Relaxed structures: BaPtGa3

In BaPtGa3, every Ba atom was replaced by Mg, Sr or La. Each began in the structure of BaPtGa3, and the atoms and the lattice relaxed within its symmetry.

BaPtGa3 (I4mm), relaxed in AM05 (VASP):
{"group": "I4mm", "cell": {"a": 4.479, "c": 10.603}, "sites": [["Ba", "2a", 0, 0, 0.9993], ["Ga", "2a", 0, 0, 0.3951], ["Ga", "4b", 0, 0.5, 0.249], ["Pt", "2a", 0, 0, 0.6338]]}

BaPtGa3 (I4mm), relaxed in vdW-DF2 (VASP):
{"group": "I4mm", "cell": {"a": 4.783, "c": 11.01}, "sites": [["Ba", "2a", 0, 0, 0.9997], ["Ga", "2a", 0, 0, 0.3963], ["Ga", "4b", 0, 0.5, 0.2474], ["Pt", "2a", 0, 0, 0.6354]]}

BaPtGa3 (I4mm), relaxed in r2SCAN+SOC (our DFT code):
{"group": "I4mm", "cell": {"a": 4.52, "c": 10.665}, "sites": [["Ba", "2a", 0, 0, 0.9995], ["Ga", "2a", 0, 0, 0.3949], ["Ga", "4b", 0, 0.5, 0.2485], ["Pt", "2a", 0, 0, 0.6348]]}

BaPtGa3 (I4mm), relaxed in HSE06 (our DFT code):
{"group": "I4mm", "cell": {"a": 4.543, "c": 10.676}, "sites": [["Ba", "2a", 0, 0, 0.9995], ["Ga", "2a", 0, 0, 0.3961], ["Ga", "4b", 0, 0.5, 0.2475], ["Pt", "2a", 0, 0, 0.6356]]}

BaPtGa3 (I4mm), relaxed in HSE12s (our DFT code):
{"group": "I4mm", "cell": {"a": 4.543, "c": 10.681}, "sites": [["Ba", "2a", 0, 0, 0.9993], ["Ga", "2a", 0, 0, 0.3963], ["Ga", "4b", 0, 0.5, 0.2473], ["Pt", "2a", 0, 0, 0.636]]}

MgPtGa3 (I4mm), relaxed in AM05 (VASP):
{"group": "I4mm", "cell": {"a": 3.805, "c": 12.073}, "sites": [["Ga", "2a", 0, 0, 0.3986], ["Ga", "4b", 0, 0.5, 0.247], ["Mg", "2a", 0, 0, 0.0315], ["Pt", "2a", 0, 0, 0.6022]]}

MgPtGa3 (I4mm), relaxed in vdW-DF2 (VASP):
{"group": "I4mm", "cell": {"a": 4.02, "c": 12.829}, "sites": [["Ga", "2a", 0, 0, 0.396], ["Ga", "4b", 0, 0.5, 0.244], ["Mg", "2a", 0, 0, 0.0483], ["Pt", "2a", 0, 0, 0.5938]]}

MgPtGa3 (I4mm), relaxed in r2SCAN+SOC (our DFT code):
{"group": "I4mm", "cell": {"a": 3.825, "c": 12.058}, "sites": [["Ga", "2a", 0, 0, 0.3977], ["Ga", "4b", 0, 0.5, 0.2468], ["Mg", "2a", 0, 0, 0.0332], ["Pt", "2a", 0, 0, 0.6018]]}

MgPtGa3 (I4mm), relaxed in HSE12s (our DFT code):
{"group": "I4mm", "cell": {"a": 3.836, "c": 12.13}, "sites": [["Ga", "2a", 0, 0, 0.399], ["Ga", "4b", 0, 0.5, 0.2464], ["Mg", "2a", 0, 0, 0.0323], ["Pt", "2a", 0, 0, 0.6021]]}

SrPtGa3 (I4mm), relaxed in AM05 (VASP):
{"group": "I4mm", "cell": {"a": 4.362, "c": 10.58}, "sites": [["Ga", "2a", 0, 0, 0.397], ["Ga", "4b", 0, 0.5, 0.2496], ["Pt", "2a", 0, 0, 0.6309], ["Sr", "2a", 0, 0, 0.9992]]}

SrPtGa3 (I4mm), relaxed in vdW-DF2 (VASP):
{"group": "I4mm", "cell": {"a": 4.616, "c": 10.998}, "sites": [["Ga", "2a", 0, 0, 0.3973], ["Ga", "4b", 0, 0.5, 0.2486], ["Pt", "2a", 0, 0, 0.6306], ["Sr", "2a", 0, 0, 0.0011]]}

SrPtGa3 (I4mm), relaxed in r2SCAN+SOC (our DFT code):
{"group": "I4mm", "cell": {"a": 4.381, "c": 10.638}, "sites": [["Ga", "2a", 0, 0, 0.3969], ["Ga", "4b", 0, 0.5, 0.2494], ["Pt", "2a", 0, 0, 0.6309], ["Sr", "2a", 0, 0, 0.9996]]}

SrPtGa3 (I4mm), relaxed in HSE12s (our DFT code):
{"group": "I4mm", "cell": {"a": 4.382, "c": 10.761}, "sites": [["Ga", "2a", 0, 0, 0.3983], ["Ga", "4b", 0, 0.5, 0.2484], ["Pt", "2a", 0, 0, 0.6309], ["Sr", "2a", 0, 0, 0.0002]]}

LaPtGa3 (I4mm), relaxed in AM05 (VASP):
{"group": "I4mm", "cell": {"a": 4.327, "c": 10.452}, "sites": [["Ga", "2a", 0, 0, 0.3991], ["Ga", "4b", 0, 0.5, 0.2507], ["La", "2a", 0, 0, 0.993], ["Pt", "2a", 0, 0, 0.6327]]}

LaPtGa3 (I4mm), relaxed in vdW-DF2 (VASP):
{"group": "I4mm", "cell": {"a": 4.553, "c": 10.894}, "sites": [["Ga", "2a", 0, 0, 0.4006], ["Ga", "4b", 0, 0.5, 0.25], ["La", "2a", 0, 0, 0.9923], ["Pt", "2a", 0, 0, 0.6333]]}

LaPtGa3 (I4mm), relaxed in r2SCAN+SOC (our DFT code):
{"group": "I4mm", "cell": {"a": 4.367, "c": 10.503}, "sites": [["Ga", "2a", 0, 0, 0.3995], ["Ga", "4b", 0, 0.5, 0.25], ["La", "2a", 0, 0, 0.9928], ["Pt", "2a", 0, 0, 0.6338]]}

LaPtGa3 (I4mm), relaxed in HSE06 (our DFT code):
{"group": "I4mm", "cell": {"a": 4.359, "c": 10.595}, "sites": [["Ga", "2a", 0, 0, 0.4011], ["Ga", "4b", 0, 0.5, 0.2501], ["La", "2a", 0, 0, 0.9912], ["Pt", "2a", 0, 0, 0.6338]]}

LaPtGa3 (I4mm), relaxed in HSE12s (our DFT code):
{"group": "I4mm", "cell": {"a": 4.362, "c": 10.59}, "sites": [["Ga", "2a", 0, 0, 0.4014], ["Ga", "4b", 0, 0.5, 0.2497], ["La", "2a", 0, 0, 0.9913], ["Pt", "2a", 0, 0, 0.6342]]}
